Relaxed structures: LiAlMo2O8

In LiAlMo2O8, one Mo atom in 8 (site 1 of 2) was replaced by V, Ta or W. All runs used one cell of 48 atoms, in which the atoms and the lattice relaxed.

LiAlMo2O8 (P-1), relaxed in HSE06:
{"group": "P-1", "cell": {"a": 6.627, "b": 6.993, "c": 7.302, "alpha": 91.22, "beta": 111.06, "gamma": 104.64}, "sites": [["Al", "2i", 0.413, 0.6002, 0.8238], ["Li", "2i", 0.2326, 0.0532, 0.2535], ["Mo", "2i", 0.176, 0.5302, 0.2909], ["Mo", "2i", 0.3333, 0.0779, 0.7909], ["O", "2i", 0.09, 0.9883, 0.8277], ["O", "2i", 0.1196, 0.557, 0.83], ["O", "2i", 0.2576, 0.0795, 0.5437], ["O", "2i", 0.2606, 0.5399, 0.5489], ["O", "2i", 0.2687, 0.7687, 0.2412], ["O", "2i", 0.3091, 0.3689, 0.2179], ["O", "2i", 0.4286, 0.3464, 0.8929], ["O", "2i", 0.4793, 0.8793, 0.8471]]}

LiAlMo2O8 (P-1), relaxed in PBEsol:
{"group": "P-1", "cell": {"a": 6.626, "b": 7.067, "c": 7.128, "alpha": 90.81, "beta": 110.58, "gamma": 105.56}, "sites": [["Al", "2i", 0.4071, 0.5992, 0.8248], ["Li", "2i", 0.2307, 0.0535, 0.2422], ["Mo", "2i", 0.1796, 0.535, 0.2823], ["Mo", "2i", 0.3357, 0.0776, 0.7925], ["O", "2i", 0.0913, 0.9849, 0.8369], ["O", "2i", 0.1187, 0.5509, 0.8465], ["O", "2i", 0.2496, 0.545, 0.5458], ["O", "2i", 0.2534, 0.0732, 0.5361], ["O", "2i", 0.2857, 0.7758, 0.2353], ["O", "2i", 0.3159, 0.3695, 0.2228], ["O", "2i", 0.4202, 0.347, 0.8888], ["O", "2i", 0.4752, 0.875, 0.8506]]}

LiAlMo2O8 (P-1), relaxed in r2SCAN:
{"group": "P-1", "cell": {"a": 6.626, "b": 7.024, "c": 7.184, "alpha": 90.93, "beta": 110.7, "gamma": 105.29}, "sites": [["Al", "2i", 0.4089, 0.5995, 0.8243], ["Li", "2i", 0.2311, 0.0535, 0.2437], ["Mo", "2i", 0.1776, 0.5322, 0.2855], ["Mo", "2i", 0.3328, 0.0771, 0.7892], ["O", "2i", 0.0912, 0.9854, 0.836], ["O", "2i", 0.1202, 0.5536, 0.8432], ["O", "2i", 0.2497, 0.0761, 0.5356], ["O", "2i", 0.2515, 0.5396, 0.5477], ["O", "2i", 0.281, 0.774, 0.24], ["O", "2i", 0.3137, 0.3681, 0.2207], ["O", "2i", 0.4241, 0.3467, 0.8905], ["O", "2i", 0.4752, 0.8762, 0.8458]]}

LiAlMo2O8 (P-1), relaxed in r2SCAN0:
{"group": "P-1", "cell": {"a": 6.581, "b": 6.982, "c": 7.136, "alpha": 90.91, "beta": 110.7, "gamma": 105.3}, "sites": [["Al", "2i", 0.4092, 0.5995, 0.8245], ["Li", "2i", 0.2319, 0.0541, 0.2452], ["Mo", "2i", 0.178, 0.533, 0.2855], ["Mo", "2i", 0.333, 0.0773, 0.7904], ["O", "2i", 0.0914, 0.9864, 0.8347], ["O", "2i", 0.1188, 0.5527, 0.842], ["O", "2i", 0.2521, 0.5417, 0.5469], ["O", "2i", 0.2521, 0.0755, 0.538], ["O", "2i", 0.2804, 0.7732, 0.2387], ["O", "2i", 0.313, 0.3688, 0.2213], ["O", "2i", 0.4237, 0.3468, 0.8899], ["O", "2i", 0.4756, 0.8764, 0.8479]]}

V substituting for Mo (site 1 of 2) in LiAlMo2O8 (P-1), 1 in 8, spin-polarized, relaxed in HSE06:
48
Lattice="-4.0172 0.747 -6.7156 4.794 6.8023 -0.073 4.3734 -6.0211 -6.6532" pbc="T T T"
O 2.673 -0.931 -12.683
O 4.085 1.433 -12.231
O 1.128 -2.945 -11.901
Li 1.143 -5.077 -11.677
O 2.293 0.611 -10.372
O 3.259 -2.511 -10.349
O -0.282 -1.914 -9.8
O 5.346 1.64 -9.789
Mo 1.317 4.157 -8.703
Mo 3.122 -2.625 -8.606
Li 1.774 0.59 -8.404
O 0.995 2.507 -8.336
O 2.815 -4.281 -8.249
O 1.767 -1.576 -8.156
Mo -1.421 1.444 -8.127
Mo 5.183 1.461 -8.115
Al -0.115 -1.815 -7.905
Al 6.47 -1.812 -7.872
O 3.629 0.826 -7.874
O 2.818 4.659 -7.92
O 4.592 -2.082 -7.787
O -0.249 0.05 -7.741
O 6.35 0.061 -7.706
O 5.059 3.217 -7.494
O 0.126 -1.677 -5.981
O -1.204 1.454 -5.706
O 5.411 1.496 -5.74
O 1.514 0.719 -5.582
Al 5.316 3.366 -5.58
O 0.549 3.641 -5.617
O 2.42 -3.145 -5.527
Al -1.354 3.321 -5.544
Mo -0.027 0.062 -5.32
Mo 6.542 0.067 -5.326
O 3.395 3.114 -5.29
O 2.359 5.802 -5.185
O 4.163 -0.966 -5.1
Li 3.331 1.031 -5.024
Mo 2.034 4.152 -4.817
V 3.84 -2.731 -4.742
O 5.466 3.527 -3.729
O -0.164 -0.134 -3.646
O 2.742 0.903 -3.087
O 1.897 4.029 -3.069
Li 4.005 6.623 -1.774
O 3.984 4.457 -1.512
O 1.053 0.047 -1.158
O 2.455 2.434 -0.748

V substituting for Mo (site 1 of 2) in LiAlMo2O8 (P-1), 1 in 8, spin-polarized, relaxed in PBEsol:
48
Lattice="-4.0467 0.7798 -6.6134 4.7101 6.7861 -0.0355 4.393 -6.1099 -6.5252" pbc="T T T"
O 2.699 -0.973 -12.431
O 3.935 1.429 -11.835
O 1.135 -2.947 -11.664
Li 1.154 -5.08 -11.612
O 3.287 -2.603 -10.116
O 2.031 0.536 -10.105
O 5.442 1.565 -9.675
O -0.391 -1.954 -9.617
Mo 1.189 4.079 -8.48
Mo 3.07 -2.706 -8.368
Li 1.674 0.533 -8.077
O 0.785 2.416 -8.134
O 2.75 -4.394 -8.029
O 1.716 -1.599 -8.014
Mo -1.498 1.449 -7.953
Mo 5.185 1.412 -7.99
O 3.601 0.753 -7.86
Al -0.176 -1.856 -7.779
Al 6.425 -1.898 -7.712
O 4.561 -2.159 -7.57
O -0.357 -0.003 -7.575
O 2.68 4.55 -7.629
O 6.307 -0.032 -7.5
O 4.947 3.162 -7.373
O 0.152 -1.713 -5.862
O 5.343 1.449 -5.655
O 1.507 0.7 -5.594
O -1.202 1.504 -5.626
O 0.511 3.693 -5.604
O 2.442 -3.098 -5.532
Al 5.29 3.319 -5.462
Al -1.387 3.359 -5.436
Mo -0.055 0.052 -5.257
Mo 6.407 -0.03 -5.192
O 3.365 3.079 -5.148
O 2.395 5.855 -5.13
O 4.287 -1.013 -5.012
Li 3.314 0.898 -4.92
Mo 2.014 4.185 -4.782
V 3.878 -2.688 -4.674
O -0.135 -0.103 -3.555
O 5.475 3.397 -3.607
O 2.631 0.825 -3.041
O 1.796 4.085 -3.032
Li 3.911 6.609 -1.717
O 3.907 4.436 -1.507
O 0.988 0.028 -0.998
O 2.37 2.436 -0.741

V substituting for Mo (site 1 of 2) in LiAlMo2O8 (P-1), 1 in 8, spin-polarized, relaxed in r2SCAN:
48
Lattice="-4.0522 0.7624 -6.6481 4.7492 6.7807 -0.0385 4.3778 -6.0665 -6.5574" pbc="T T T"
O 2.658 -0.968 -12.5
O 4.003 1.428 -12.049
O 1.114 -2.968 -11.733
Li 1.134 -5.093 -11.61
O 3.279 -2.538 -10.192
O 2.187 0.573 -10.174
O -0.368 -1.92 -9.678
O 5.307 1.579 -9.7
Mo 1.228 4.113 -8.542
Mo 3.083 -2.667 -8.443
Li 1.706 0.555 -8.199
O 0.858 2.445 -8.207
O 2.752 -4.346 -8.124
O 1.719 -1.59 -8.053
Mo -1.474 1.438 -8.035
Mo 5.149 1.417 -8.01
Al -0.167 -1.836 -7.808
Al 6.427 -1.867 -7.742
O 3.586 0.765 -7.749
O 2.727 4.593 -7.71
O 4.555 -2.13 -7.587
O -0.314 0.018 -7.645
O 6.308 -0.002 -7.582
O 4.983 3.18 -7.393
O 0.129 -1.696 -5.893
O 1.494 0.723 -5.57
O -1.22 1.477 -5.624
O 5.374 1.469 -5.639
O 0.52 3.661 -5.621
O 2.428 -3.137 -5.532
Al -1.379 3.333 -5.473
Al 5.294 3.331 -5.484
Mo 6.488 0.017 -5.215
Mo -0.053 0.058 -5.246
O 3.374 3.081 -5.186
O 2.371 5.822 -5.111
O 4.222 -0.988 -5.049
Li 3.32 0.973 -5.001
Mo 2.008 4.153 -4.776
V 3.854 -2.727 -4.703
O -0.145 -0.124 -3.552
O 5.48 3.474 -3.639
O 2.682 0.855 -3.082
O 1.807 4.02 -3.023
Li 3.945 6.597 -1.681
O 3.929 4.444 -1.49
O 1.029 0.018 -1.066
O 2.409 2.427 -0.738

V substituting for Mo (site 1 of 2) in LiAlMo2O8 (P-1), 1 in 8, spin-polarized, relaxed in r2SCAN0:
48
Lattice="-4.0341 0.7472 -6.59 4.7305 6.7536 -0.0273 4.3397 -6.038 -6.4992" pbc="T T T"
O 2.602 -0.973 -12.371
O 4.004 1.388 -12
O 1.081 -2.978 -11.623
Li 1.119 -5.09 -11.494
O 3.248 -2.548 -10.099
O 2.255 0.599 -10.085
O -0.382 -1.917 -9.609
O 5.231 1.561 -9.588
Mo 3.049 -2.669 -8.368
Mo 1.213 4.085 -8.446
O 2.711 -4.328 -8.053
Li 1.705 0.547 -8.136
O 0.853 2.433 -8.116
O 1.701 -1.596 -7.992
Mo -1.462 1.426 -7.961
Mo 5.101 1.408 -7.915
Al 6.368 -1.857 -7.665
Al -0.175 -1.835 -7.734
O -0.319 0.008 -7.567
O 3.559 0.772 -7.627
O 2.704 4.566 -7.635
O 4.501 -2.136 -7.513
O 6.251 -0.005 -7.508
O 4.95 3.164 -7.316
O 0.128 -1.694 -5.832
O -1.211 1.465 -5.587
O 5.36 1.462 -5.577
O 0.523 3.659 -5.569
O 2.412 -3.156 -5.471
O 1.471 0.712 -5.505
Al -1.371 3.309 -5.427
Al 5.26 3.312 -5.42
Mo 6.486 0.029 -5.166
Mo -0.056 0.05 -5.201
O 3.346 3.072 -5.13
O 2.363 5.792 -5.059
O 4.151 -0.968 -4.998
Li 3.288 1.001 -4.976
V 3.813 -2.748 -4.66
Mo 1.997 4.141 -4.732
O 5.441 3.457 -3.583
O -0.164 -0.12 -3.527
O 2.697 0.854 -3.046
O 1.793 4.012 -2.999
Li 3.928 6.565 -1.631
O 3.909 4.42 -1.463
O 1.039 0.031 -1.081
O 2.395 2.421 -0.733

Ta substituting for Mo (site 1 of 2) in LiAlMo2O8 (P-1), 1 in 8, spin-polarized, relaxed in HSE06:
48
Lattice="-4.1273 0.7034 -6.5497 4.8176 6.8907 0.0466 4.3373 -6.1747 -6.4525" pbc="T T T"
O 2.433 -1.133 -12.106
O 3.955 1.229 -11.887
O 1.155 -3.321 -11.474
Li 1 -5.299 -11.403
O 2.148 0.625 -9.957
O 3.301 -2.773 -9.862
O -0.396 -1.863 -9.66
O 5.254 1.434 -9.44
Mo 1.19 4.184 -8.387
Mo 2.987 -2.884 -8.152
O 2.605 -4.557 -7.963
O 1.664 -1.752 -7.971
Li 1.664 0.605 -8.021
O 0.896 2.525 -8.034
Mo -1.498 1.431 -7.858
Al -0.264 -1.881 -7.821
Mo 5.085 1.387 -7.762
O -0.327 0.003 -7.575
O 2.692 4.711 -7.63
Al 6.392 -1.953 -7.477
O 3.525 0.773 -7.488
O 6.168 -0.114 -7.299
O 4.897 3.196 -7.296
O 4.454 -2.364 -7.153
O 0.027 -1.762 -5.893
O 2.36 -3.18 -5.632
O 1.525 0.574 -5.486
O -1.13 1.404 -5.545
O 5.474 1.558 -5.537
Al 5.321 3.401 -5.409
O 0.496 3.694 -5.405
Al -1.374 3.249 -5.279
Mo -0.029 -0.04 -5.191
Mo 6.484 0.024 -5.089
O 4.211 -0.711 -5.004
O 3.339 3.142 -5.022
Ta 3.99 -2.703 -4.913
Li 3.272 1.091 -4.895
O 2.336 5.83 -4.918
Mo 1.978 4.184 -4.574
O 5.493 3.591 -3.572
O -0.142 -0.246 -3.514
O 2.719 0.981 -2.98
O 1.747 4.056 -2.83
Li 4.058 6.627 -1.535
O 3.946 4.525 -1.373
O 1.08 0.094 -1.024
O 2.501 2.471 -0.638

Ta substituting for Mo (site 1 of 2) in LiAlMo2O8 (P-1), 1 in 8, spin-polarized, relaxed in r2SCAN:
48
Lattice="-4.1483 0.7149 -6.5052 4.7863 6.8656 0.0667 4.3449 -6.1965 -6.391" pbc="T T T"
O 2.408 -1.146 -12
O 3.922 1.227 -11.826
Li 1.012 -5.304 -11.392
O 1.133 -3.32 -11.363
O 3.303 -2.759 -9.785
O 2.163 0.61 -9.806
O -0.466 -1.88 -9.562
O 5.181 1.392 -9.41
Mo 1.129 4.137 -8.263
Mo 2.959 -2.889 -8.067
O 0.795 2.457 -7.952
O 2.568 -4.583 -7.922
O 1.635 -1.729 -7.912
Li 1.64 0.555 -7.863
Mo -1.526 1.426 -7.81
Al -0.292 -1.892 -7.73
Mo 5.071 1.352 -7.713
O -0.374 -0.024 -7.51
O 2.637 4.64 -7.463
Al 6.369 -1.979 -7.415
O 3.514 0.715 -7.368
O 6.169 -0.141 -7.259
O 4.866 3.165 -7.227
O 4.454 -2.372 -7.083
O 0.039 -1.775 -5.821
O 2.358 -3.187 -5.626
O 1.493 0.59 -5.47
O -1.155 1.426 -5.475
O 5.452 1.526 -5.447
O 0.474 3.721 -5.43
Al 5.297 3.363 -5.332
Al -1.4 3.264 -5.242
Mo -0.064 -0.039 -5.119
Mo 6.468 -0.003 -5.002
O 3.336 3.105 -4.972
Ta 3.985 -2.712 -4.865
O 4.223 -0.746 -4.92
Li 3.272 1.037 -4.911
O 2.37 5.85 -4.878
Mo 1.973 4.184 -4.575
O 5.505 3.552 -3.498
O -0.132 -0.236 -3.425
O 2.676 0.943 -2.995
O 1.71 4.042 -2.828
Li 3.998 6.611 -1.423
O 3.908 4.507 -1.349
O 1.067 0.069 -0.962
O 2.465 2.466 -0.64

Ta substituting for Mo (site 1 of 2) in LiAlMo2O8 (P-1), 1 in 8, spin-polarized, relaxed in r2SCAN0:
48
Lattice="-4.1203 0.703 -6.4545 4.7299 6.8481 0.0919 4.2902 -6.202 -6.3369" pbc="T T T"
O 2.196 -1.223 -11.824
O 3.856 1.061 -11.698
Li 0.97 -5.356 -11.296
O 1.078 -3.411 -11.266
O 3.229 -2.846 -9.676
O 2.075 0.597 -9.712
O -0.425 -1.869 -9.509
O 5.129 1.339 -9.292
Mo 1.092 4.121 -8.178
Mo 2.893 -2.939 -7.973
O 0.776 2.459 -7.859
O 2.521 -4.627 -7.817
O 1.631 -1.738 -7.845
Li 1.614 0.542 -7.772
Al -0.285 -1.892 -7.69
Mo -1.521 1.419 -7.731
Mo 5.021 1.343 -7.617
O -0.384 -0.032 -7.44
O 2.593 4.62 -7.403
Al 6.27 -2.005 -7.338
O 3.47 0.753 -7.271
O 4.826 3.153 -7.157
O 4.39 -2.404 -7.053
O 6.063 -0.184 -7.142
O 0.043 -1.781 -5.781
O 2.373 -3.17 -5.59
O 1.459 0.572 -5.416
O -1.144 1.405 -5.449
O 5.432 1.533 -5.384
O 0.431 3.741 -5.358
Al 5.261 3.359 -5.276
Al -1.417 3.217 -5.181
Mo -0.077 -0.061 -5.085
O 4.113 -0.681 -4.906
Mo 6.362 -0.029 -4.934
Li 3.191 1.081 -4.857
O 3.269 3.103 -4.931
Ta 4.01 -2.713 -4.837
O 2.343 5.827 -4.841
Mo 1.935 4.183 -4.534
O -0.155 -0.253 -3.411
O 5.425 3.542 -3.448
O 2.663 0.96 -2.944
O 1.695 4.051 -2.804
Li 3.951 6.576 -1.387
O 3.858 4.49 -1.297
O 1.06 0.082 -0.96
O 2.435 2.464 -0.617
